Crystal record: NaNiS2 (C2/c)

This crystal was built from NaNiSe2 (C2/c; itself made from KFeSe2 by substitution) by replacing Se by S.

Method
Structure relaxed by PBEsol in the program VASP.

Computing times, on virtual CPUs of a shared server
Method | k-points | One run
PBEsol (VASP) | 7×7×8 | 92 s on 2 CPUs
LAK (VASP) | 7×7×8 | 6.9 min on 4 CPUs
One run is the wall time to compute the 8-atom cell from scratch, at fixed geometry with those k-points, plus any analysis of its bands, orbitals and charges, which differs between methods.

A machine-learned potential finds that this structure, once disturbed, distorts and gains at least 37 meV per atom. The density of states is a broadened average over interpolated bands, and can be 20% or more from the value at the Fermi level itself. The properties listed below are for a state with no moment on Ni. The formation energy's elemental references include the S8 molecule.

Structure
data_NaNiS2
_symmetry_space_group_name_H-M 'C2/c'
_symmetry_Int_Tables_number 15
_cell_length_a 6.538
_cell_length_b 9.204
_cell_length_c 5.132
_cell_angle_alpha 90
_cell_angle_beta 111.84
_cell_angle_gamma 90
loop_
_atom_site_label
_atom_site_fract_x
_atom_site_fract_y
_atom_site_fract_z
Na1 0 0.3688 0.25
Ni1 0 0.0012 0.75
S1 0.2151 0.1271 0.0971

Properties
Method | Formation energy (eV/atom) | Volume per atom (Å³) | Density of states at E_F (states/eV per atom)
PBEsol | −0.544 | 17.92 | 0.61

It has no band gap in PBEsol, and the states at the Fermi level are mainly Ni d and S p. The machine-learned potential PET-OMat-S has no result, as it relaxes the crystal to another structure.

Stability
At 0 K, local-orbital PBEsol in the program SIESTA finds no imaginary vibration at the zone centre.